Relaxed structures: Mg2C2O3S3

In Mg2C2O3S3, one O atom in 9 (3-fold site) was replaced by N or F. All runs used one cell of 30 atoms, in which the atoms and the lattice relaxed.

Mg2C2O3S3 (C2), relaxed in PBE (Quantum ESPRESSO):
{"group": "C2", "cell": {"a": 8.144, "b": 7.821, "c": 5.865, "beta": 94.18}, "sites": [["C", "2a", 0, 0.8185, 0], ["C", "2b", 0, 0.2244, 0.5], ["Mg", "4c", 0.2043, 0.6022, 0.7841], ["O", "2a", 0, 0.6538, 0], ["O", "4c", 0.1167, 0.1499, 0.4129], ["S", "2b", 0, 0.4608, 0.5], ["S", "4c", 0.1678, 0.9191, 0.8935]]}

N substituting for O (3-fold site) in Mg2C2O3S3 (C2), 1 in 9, spin-polarized, relaxed in PBE (Quantum ESPRESSO):
30
Lattice="0 -7.7933 0 2.3944 3.8967 6.5885 -9.5783 0 3.9303" pbc="T T T"
C 0 -1.404 0.001
Mg -1.964 -3.104 0.848
O -3.727 -2.811 1.65
O 0.278 1.21 2.572
C -0.798 -6.001 2.851
S -0.798 -4.155 2.851
O -1.875 1.21 3.13
S -8.055 -0.628 3.662
Mg -3.629 0.757 3.89
S -4.025 -4.482 4.576
C -5.587 -5.241 4.816
N -5.587 1.27 4.816
Mg 0.367 -3.104 4.855
S -7.15 -4.482 5.056
S -0.087 -0.614 5.376
O -1.582 -2.693 5.739
C -1.597 -1.404 5.701
Mg -7.546 0.758 5.743
S -3.12 -0.628 5.971
Mg -3.55 -3.109 6.621
O 2.379 1.204 6.552
S 0.885 3.283 6.915
O -5.299 -2.743 7.423
C -6.391 -2.193 7.705
S -6.458 -0.349 7.718
O -7.448 -2.811 7.982
C -2.389 1.703 8.516
S -2.323 3.548 8.503
O -3.481 1.154 8.798
Mg -5.23 0.788 9.6
